Relaxed structures: La2NiO4

In La2NiO4, every Ni atom was replaced by Mn or Fe. Each began in the structure of La2NiO4, and the atoms and the lattice relaxed within its symmetry.

La2NiO4 (Cmce), spin-polarized, relaxed in r2SCAN (VASP):
{"group": "Cmce", "cell": {"a": 5.467, "b": 12.412, "c": 5.62}, "sites": [["La", "8f", 0, 0.1366, 0.5127], ["Ni", "4a", 0, 0, 0], ["O", "8e", 0.25, 0.0157, 0.25], ["O", "8f", 0, 0.1776, 0.9455]]}

La2MnO4 (started in Fmmm), spin-polarized, unstable to distortion according to a learned potential, relaxed in PBEsol (VASP) (doubtful: it relaxed to a cell whose proportions differ from the given one's by over 8%):
{"group": "I4/mmm", "cell": {"a": 3.779, "c": 12.956}, "sites": [["La", "4e", 0, 0, 0.3587], ["Mn", "2a", 0, 0, 0], ["O", "4c", 0, 0.5, 0], ["O", "4e", 0, 0, 0.1802]]}

La2FeO4 (Fmmm), spin-polarized, unstable to distortion according to a learned potential, relaxed in r2SCAN (VASP):
{"group": "Fmmm", "cell": {"a": 5.433, "b": 5.435, "c": 12.912}, "sites": [["Fe", "4a", 0, 0, 0], ["La", "8i", 0, 0, 0.3602], ["O", "8e", 0.25, 0.25, 0], ["O", "8i", 0, 0, 0.1809]]}

La2FeO4 (started in Fmmm), spin-polarized, unstable to distortion according to a learned potential, relaxed in PBEsol (VASP) (doubtful: it relaxed to a cell whose proportions differ from the given one's by over 8%):
{"group": "I4/mmm", "cell": {"a": 3.756, "c": 12.876}, "sites": [["Fe", "2a", 0, 0, 0], ["La", "4e", 0, 0, 0.3605], ["O", "4c", 0, 0.5, 0], ["O", "4e", 0, 0, 0.1796]]}
